Relaxed structures: In7GaSe6S2

One point defect at a time was put into In7GaSe6S2: In vacancy (site 4 of 7); In vacancy (site 5 of 7); Ga-on-In antisite (site 6 of 7). The perfect cell has 32 atoms. Its lattice was held, and the atoms relaxed.

In7GaSe6S2 (P1), relaxed in r2SCAN+D3(BJ):
32
Lattice="0 7.8985 0 1.3027 -3.9492 -6.7224 -16.9691 -1.9746 0.1859" pbc="T T T"
Se -4.471 -1.962 -6.577
Se -4.471 1.987 -6.577
In -0.375 -1.988 -5.893
In -0.375 1.961 -5.893
In -14.611 -3.963 -5.176
In -8.652 -1.96 -5.186
In -14.611 -0.014 -5.176
In -8.652 1.989 -5.186
S -1.687 -0.013 -4.982
S -1.687 3.936 -4.982
Ga -6.064 -1.961 -4.699
Ga -6.064 1.988 -4.699
Se -10.183 0.014 -4.348
Se -10.183 3.964 -4.348
Se -13.556 -1.988 -3.803
Se -13.556 1.961 -3.803
Se -5.201 0.014 -3.43
Se -5.201 3.963 -3.43
In -1.04 -0.013 -2.527
In -1.04 3.936 -2.527
In -15.273 -1.988 -1.813
In -9.488 0.013 -1.828
In -15.273 1.961 -1.813
In -9.488 3.963 -1.828
S -2.362 1.961 -1.621
S -2.362 5.91 -1.621
In -6.782 0.012 -1.288
In -6.782 3.961 -1.288
Se -10.945 1.988 -0.915
Se -10.945 5.937 -0.915
Se -14.21 -0.013 -0.449
Se -14.21 3.936 -0.449

In7GaSe6S2 (P1), relaxed in rVV10:
32
Lattice="0 8.0812 0 1.3333 -4.0406 -6.8747 -16.8409 -2.0203 0.2921" pbc="T T T"
Se -4.339 -2.01 -6.685
Se -4.339 2.03 -6.685
In -0.367 -2.03 -6.022
In -0.367 2.01 -6.022
In -8.6 -2.01 -5.252
In -8.6 2.03 -5.252
In -14.425 -4.05 -5.189
In -14.425 -0.009 -5.189
S -1.69 -0.011 -5.086
S -1.69 4.03 -5.086
Ga -5.959 -2.011 -4.754
Ga -5.959 2.03 -4.754
Se -10.159 0.011 -4.394
Se -10.159 4.052 -4.394
Se -13.36 -2.03 -3.786
Se -13.36 2.011 -3.786
Se -5.07 0.011 -3.46
Se -5.07 4.052 -3.46
In -1.059 -0.01 -2.576
In -1.059 4.031 -2.576
In -15.112 -2.029 -1.75
In -9.443 0.009 -1.824
In -15.112 2.011 -1.75
In -9.443 4.049 -1.824
S -2.395 2.01 -1.648
S -2.395 6.05 -1.648
In -6.686 0.008 -1.277
In -6.686 4.049 -1.277
Se -10.923 2.03 -0.887
Se -10.923 6.071 -0.887
Se -14.03 -0.009 -0.361
Se -14.03 4.031 -0.361

A neutral In vacancy (site 4 of 7) in In7GaSe6S2 (P1), 32-atom cell, relaxed in r2SCAN+D3(BJ):
31
Lattice="0 7.8985 0 1.3027 -3.9492 -6.7224 -16.9691 -1.9746 0.1859" pbc="T T T"
Se -4.641 -1.868 -6.292
Se -4.639 1.884 -6.289
In -0.415 -1.98 -5.88
In -0.419 1.971 -5.878
In -8.623 -1.855 -5.389
In -8.625 1.86 -5.389
In -14.63 -3.953 -5.194
In -14.633 -0.002 -5.187
S -1.72 -0.006 -4.965
S -1.728 3.947 -4.969
Se -10.093 -3.946 -4.697
Ga -6.167 -1.933 -4.489
Ga -6.167 1.94 -4.489
Se -10.228 0.002 -4.433
Se -13.572 -1.979 -3.816
Se -13.566 1.974 -3.819
Se -5.283 0.004 -3.194
Se -6.279 3.953 -2.878
In -1.076 -0.006 -2.514
In -1.059 3.948 -2.519
In -8.912 3.952 -2.343
In -9.195 0.002 -1.999
In -15.29 -1.983 -1.826
In -15.276 1.975 -1.825
S -2.389 1.977 -1.613
S -2.394 5.914 -1.61
Se -10.493 2.154 -1.231
Se -10.495 5.751 -1.231
In -6.621 0.005 -0.895
Se -14.214 -0.006 -0.466
Se -14.212 3.948 -0.452

A neutral In vacancy (site 4 of 7) in In7GaSe6S2 (P1), 32-atom cell, relaxed in rVV10:
31
Lattice="0 8.0812 0 1.3333 -4.0406 -6.8747 -16.8409 -2.0203 0.2921" pbc="T T T"
Se -4.514 -1.889 -6.42
Se -4.514 1.915 -6.416
In -0.409 -2.032 -6.008
In -0.417 2.017 -6.004
In -8.565 -1.904 -5.458
In -8.569 1.911 -5.457
In -14.442 -4.047 -5.214
In -14.451 -0.003 -5.205
S -1.725 -0.01 -5.07
S -1.745 4.036 -5.075
Se -10.066 -4.035 -4.726
Ga -6.055 -1.985 -4.55
Se -10.192 0.001 -4.475
Ga -6.057 1.997 -4.549
Se -13.372 -2.026 -3.806
Se -13.362 2.018 -3.807
Se -5.145 0.007 -3.232
Se -6.158 4.046 -2.869
In -1.088 -0.008 -2.564
In -1.069 4.038 -2.572
In -8.866 4.047 -2.319
In -9.149 0.004 -1.98
In -15.121 -2.032 -1.768
In -15.104 2.02 -1.767
S -2.418 2.022 -1.642
S -2.423 6.047 -1.638
Se -10.493 2.202 -1.201
Se -10.496 5.891 -1.2
In -6.518 0.009 -0.887
Se -14.022 -0.01 -0.382
Se -14.025 4.038 -0.363

A neutral In vacancy (site 5 of 7) in In7GaSe6S2 (P1), 32-atom cell, relaxed in r2SCAN+D3(BJ):
31
Lattice="0 7.8985 0 1.3027 -3.9492 -6.7224 -16.9691 -1.9746 0.1859" pbc="T T T"
In -0.36 -1.972 -5.94
In -0.348 1.966 -5.93
In -14.586 -3.949 -5.204
In -14.574 -0.005 -5.186
In -8.704 -1.963 -4.971
S -1.683 -0.002 -5.022
In -8.703 1.966 -4.972
S -1.674 3.945 -5.038
Ga -6.077 -1.902 -4.859
Ga -6.077 1.905 -4.861
Se -10.265 0.003 -4.146
Se -13.525 -1.986 -3.816
Se -13.528 1.982 -3.821
Se -5.136 3.952 -3.722
Se -5.18 0.002 -3.515
Se -9.252 3.951 -3.174
In -1.014 -0.002 -2.567
In -1.017 3.945 -2.576
In -15.239 -1.975 -1.821
In -15.243 1.971 -1.826
In -6.979 3.952 -1.817
S -2.345 1.973 -1.668
S -2.334 5.92 -1.659
In -9.791 0.002 -1.577
In -6.99 0 -1.518
Se -10.928 2.068 -0.623
Se -10.938 5.845 -0.619
Se -14.166 0 -0.466
Se -14.181 3.946 -0.462
Se -6.023 2.09 -0.198
Se -6.018 5.813 -0.198

A neutral In vacancy (site 5 of 7) in In7GaSe6S2 (P1), 32-atom cell, relaxed in rVV10:
31
Lattice="0 8.0812 0 1.3333 -4.0406 -6.8747 -16.8409 -2.0203 0.2921" pbc="T T T"
In -0.364 -2.019 -6.079
In -0.349 2.01 -6.066
In -14.409 -4.04 -5.225
In -14.396 -0.005 -5.199
S -1.694 4.035 -5.156
S -1.7 -0.005 -5.133
In -8.657 -2.023 -5.03
In -8.654 2.029 -5.031
Ga -5.976 -1.949 -4.922
Ga -5.975 1.955 -4.924
Se -10.234 0.005 -4.194
Se -13.335 -2.036 -3.798
Se -13.337 2.029 -3.804
Se -5.01 4.047 -3.743
Se -5.057 0.004 -3.549
Se -9.228 4.043 -3.174
In -1.035 -0.004 -2.624
In -1.041 4.033 -2.637
In -15.083 -2.019 -1.755
In -15.088 2.012 -1.763
In -6.88 4.047 -1.792
S -2.386 2.016 -1.704
S -2.372 6.054 -1.694
In -9.751 0.004 -1.568
In -6.897 0.001 -1.502
Se -10.884 2.138 -0.607
Se -10.888 5.958 -0.604
Se -13.977 -0.001 -0.377
Se -14.005 4.034 -0.374
Se -5.905 2.136 -0.149
Se -5.896 5.955 -0.148

A neutral Ga-on-In antisite (site 6 of 7) in In7GaSe6S2 (P1), 32-atom cell, relaxed in r2SCAN+D3(BJ):
32
Lattice="0 7.8985 0 1.3027 -3.9492 -6.7224 -16.9691 -1.9746 0.1859" pbc="T T T"
Se -4.465 -1.966 -6.582
Se -4.46 1.996 -6.581
In -0.369 -1.965 -5.873
In -0.369 1.934 -5.873
In -14.607 -3.956 -5.167
In -8.649 -1.957 -5.191
In -14.607 -0.025 -5.167
In -8.644 1.989 -5.19
S -1.724 -0.016 -4.986
S -1.618 3.934 -4.841
Ga -6.058 -1.96 -4.7
Ga -6.054 1.991 -4.7
Se -10.184 0.019 -4.354
Se -10.175 3.963 -4.349
Se -13.532 -1.99 -3.798
Se -13.621 1.959 -3.77
Se -5.196 0.015 -3.426
Se -5.197 3.966 -3.431
In -1.023 -0.015 -2.551
Ga -1.062 3.934 -2.529
In -15.264 -1.99 -1.822
In -9.499 0.014 -1.832
In -15.433 1.959 -1.841
In -9.486 3.965 -1.827
S -2.255 2.064 -1.66
S -2.254 5.803 -1.659
In -6.791 0.013 -1.292
In -6.775 3.965 -1.287
Se -10.948 1.992 -0.917
Se -10.95 5.937 -0.914
Se -14.262 0.021 -0.478
Se -14.263 3.897 -0.478

A neutral Ga-on-In antisite (site 6 of 7) in In7GaSe6S2 (P1), 32-atom cell, relaxed in rVV10:
32
Lattice="0 8.0812 0 1.3333 -4.0406 -6.8747 -16.8409 -2.0203 0.2921" pbc="T T T"
Se -4.329 -2.016 -6.69
Se -4.324 2.038 -6.69
In -0.367 -2.012 -6.006
In -0.368 1.99 -6.006
In -8.594 -2.007 -5.255
In -8.588 2.03 -5.255
In -14.425 -4.047 -5.182
In -14.426 -0.016 -5.182
S -1.722 -0.012 -5.089
S -1.63 4.029 -4.944
Ga -5.948 -2.012 -4.754
Ga -5.943 2.033 -4.754
Se -10.157 0.015 -4.402
Se -10.149 4.051 -4.397
Se -13.346 -2.032 -3.781
Se -13.423 2.009 -3.751
Se -5.062 0.011 -3.455
Se -5.061 4.054 -3.459
In -1.049 -0.011 -2.595
Ga -1.082 4.03 -2.581
In -15.108 -2.031 -1.755
In -9.452 0.011 -1.829
In -15.273 2.009 -1.778
In -9.439 4.052 -1.823
S -2.292 2.117 -1.691
S -2.293 5.941 -1.69
In -6.692 0.008 -1.282
In -6.676 4.052 -1.277
Se -10.924 2.035 -0.889
Se -10.926 6.071 -0.886
Se -14.082 0.025 -0.388
Se -14.083 3.993 -0.388
